Relaxed structures: SrSb3

In SrSb3, a fraction x of the Sb atoms was replaced by As. Every composition used one cell of 8 atoms with 6 of these sites, and the atoms and the lattice relaxed.

SrSb3 (C2/m), relaxed in vdW-DF2 (VASP):
{"group": "C2/m", "cell": {"a": 13.733, "b": 8.997, "c": 5.327, "beta": 112.75}, "sites": [["Sb", "4i", 0.1132, 0.5, 0.0468], ["Sb", "8j", 0.1065, 0.233, 0.7207], ["Sr", "4i", 0.1869, 0, 0.2947]]}

SrSb3 (C2/m), relaxed in r2SCAN+D3(BJ) (our DFT code):
{"group": "C2/m", "cell": {"a": 12.895, "b": 8.695, "c": 5.135, "beta": 112.33}, "sites": [["Sb", "4i", 0.1155, 0.5, 0.0541], ["Sb", "8j", 0.1067, 0.2382, 0.7228], ["Sr", "4i", 0.1784, 0, 0.2927]]}

SrSb3 (C2/m), relaxed in HISS (our DFT code):
{"group": "C2/m", "cell": {"a": 13.077, "b": 8.725, "c": 5.162, "beta": 113.13}, "sites": [["Sb", "4i", 0.1122, 0.5, 0.1784], ["Sb", "8j", 0.1055, 0.2403, 0.4874], ["Sr", "4i", 0.1813, 0, 0.0665]]}

Sr2Sb5As (Cm), relaxed in PBEsol (our DFT code):
{"group": "Cm", "cell": {"a": 12.339, "b": 8.503, "c": 5.148, "beta": 112.81}, "sites": [["As", "2a", 0.1168, 0.5, 0.048], ["Sb", "2a", 0.3887, 0, 0.9324], ["Sb", "4b", 0.1111, 0.2441, 0.7479], ["Sb", "4b", 0.393, 0.263, 0.2683], ["Sr", "2a", 0.1681, 0, 0.2974], ["Sr", "2a", 0.3181, 0.5, 0.6898]]}

Sr2Sb5As (Cm), relaxed in vdW-DF2 (VASP):
{"group": "Cm", "cell": {"a": 13.406, "b": 8.894, "c": 5.325, "beta": 113.2}, "sites": [["As", "2a", 0.1094, 0.5, 0.0363], ["Sb", "2a", 0.3927, 0, 0.951], ["Sb", "4b", 0.1101, 0.2433, 0.7424], ["Sb", "4b", 0.3976, 0.2687, 0.2752], ["Sr", "2a", 0.1785, 0, 0.297], ["Sr", "2a", 0.3042, 0.5, 0.6806]]}

Sr2Sb5As (Cm), relaxed in r2SCAN+D3(BJ) (our DFT code):
{"group": "Cm", "cell": {"a": 12.605, "b": 8.587, "c": 5.136, "beta": 112.92}, "sites": [["As", "2a", 0.1121, 0.5, 0.0397], ["Sb", "2a", 0.3915, 0, 0.9428], ["Sb", "4b", 0.1094, 0.2469, 0.7437], ["Sb", "4b", 0.396, 0.2622, 0.2728], ["Sr", "2a", 0.1715, 0, 0.2983], ["Sr", "2a", 0.3141, 0.5, 0.6863]]}

Sr2Sb5As (Cm), relaxed in HISS (our DFT code):
{"group": "Cm", "cell": {"a": 12.794, "b": 8.617, "c": 5.154, "beta": 113.66}, "sites": [["As", "2a", 0.1085, 0.5, 0.0343], ["Sb", "2a", 0.3939, 0, 0.95], ["Sb", "4b", 0.1083, 0.2502, 0.7437], ["Sb", "4b", 0.3978, 0.2602, 0.2736], ["Sr", "2a", 0.1742, 0, 0.2988], ["Sr", "2a", 0.3111, 0.5, 0.6824]]}

SrSbAs2 (C2/m), relaxed in PBEsol (our DFT code):
{"group": "C2/m", "cell": {"a": 12.107, "b": 7.986, "c": 4.877, "beta": 112.44}, "sites": [["As", "8j", 0.0988, 0.2351, 0.7047], ["Sb", "4i", 0.1211, 0.5, 0.0408], ["Sr", "4i", 0.1682, 0, 0.2829]]}

SrSbAs2 (C2/m), relaxed in vdW-DF2 (VASP):
{"group": "C2/m", "cell": {"a": 12.994, "b": 8.393, "c": 5.043, "beta": 112.76}, "sites": [["As", "8j", 0.0973, 0.2326, 0.7037], ["Sb", "4i", 0.1164, 0.5, 0.026], ["Sr", "4i", 0.1725, 0, 0.2851]]}

SrSbAs2 (C2/m), relaxed in r2SCAN+D3(BJ) (our DFT code):
{"group": "C2/m", "cell": {"a": 12.329, "b": 8.074, "c": 4.857, "beta": 112.51}, "sites": [["As", "8j", 0.097, 0.2372, 0.7021], ["Sb", "4i", 0.1173, 0.5, 0.0307], ["Sr", "4i", 0.17, 0, 0.2851]]}

SrSbAs2 (C2/m), relaxed in HISS (our DFT code):
{"group": "C2/m", "cell": {"a": 12.455, "b": 8.117, "c": 4.863, "beta": 112.63}, "sites": [["As", "8j", 0.096, 0.2396, 0.49], ["Sb", "4i", 0.1138, 0.5, 0.2044], ["Sr", "4i", 0.1721, 0, 0.0559]]}

Sr2SbAs5 (Cm), relaxed in PBEsol (our DFT code):
{"group": "Cm", "cell": {"a": 11.832, "b": 7.906, "c": 4.844, "beta": 113.01}, "sites": [["As", "2a", 0.3818, 0, 0.976], ["As", "4b", 0.0966, 0.2357, 0.7067], ["As", "4b", 0.3978, 0.2546, 0.2765], ["Sb", "2a", 0.1132, 0.5, 0.0434], ["Sr", "2a", 0.1793, 0, 0.3017], ["Sr", "2a", 0.3369, 0.5, 0.7125]]}

Sr2SbAs5 (Cm), relaxed in vdW-DF2 (VASP):
{"group": "Cm", "cell": {"a": 12.67, "b": 8.28, "c": 5.023, "beta": 113.22}, "sites": [["As", "2a", 0.3879, 0, 0.9839], ["As", "4b", 0.0919, 0.231, 0.7039], ["As", "4b", 0.3963, 0.2542, 0.2766], ["Sb", "2a", 0.1112, 0.5, 0.0295], ["Sr", "2a", 0.1873, 0, 0.3088], ["Sr", "2a", 0.3371, 0.5, 0.7169]]}

Sr2SbAs5 (Cm), relaxed in r2SCAN+D3(BJ) (our DFT code):
{"group": "Cm", "cell": {"a": 12.023, "b": 7.969, "c": 4.83, "beta": 112.92}, "sites": [["As", "2a", 0.3859, 0, 0.9839], ["As", "4b", 0.0941, 0.2373, 0.7033], ["As", "4b", 0.399, 0.2518, 0.2796], ["Sb", "2a", 0.1105, 0.5, 0.0348], ["Sr", "2a", 0.1815, 0, 0.3039], ["Sr", "2a", 0.3358, 0.5, 0.7117]]}

Sr2SbAs5 (Cm), relaxed in HISS (our DFT code):
{"group": "Cm", "cell": {"a": 12.159, "b": 8.01, "c": 4.836, "beta": 113.28}, "sites": [["As", "2a", 0.1105, 0.5, 0.2098], ["As", "4b", 0.1006, 0.2515, 0.4801], ["As", "4b", 0.4076, 0.2604, 0.518], ["Sb", "2a", 0.3922, 0, 0.8132], ["Sr", "2a", 0.165, 0, 0.0403], ["Sr", "2a", 0.3161, 0.5, 0.9404]]}

SrAs3 (C2/m), relaxed in vdW-DF2 (VASP):
{"group": "C2/m", "cell": {"a": 12.29, "b": 8.144, "c": 5.013, "beta": 113.38}, "sites": [["As", "4i", 0.1068, 0.5, 0.0192], ["As", "8j", 0.0982, 0.2442, 0.7221], ["Sr", "4i", 0.1796, 0, 0.3053]]}

SrAs3 (C2/m), relaxed in r2SCAN+D3(BJ) (our DFT code):
{"group": "C2/m", "cell": {"a": 11.703, "b": 7.849, "c": 4.805, "beta": 113.19}, "sites": [["As", "4i", 0.1069, 0.5, 0.0208], ["As", "8j", 0.0976, 0.2484, 0.7216], ["Sr", "4i", 0.1754, 0, 0.3068]]}

SrAs3 (C2/m), relaxed in HISS (our DFT code):
{"group": "C2/m", "cell": {"a": 11.842, "b": 7.889, "c": 4.81, "beta": 113.66}, "sites": [["As", "4i", 0.1041, 0.5, 0.0167], ["As", "8j", 0.0966, 0.2515, 0.721], ["Sr", "4i", 0.1771, 0, 0.3087]]}
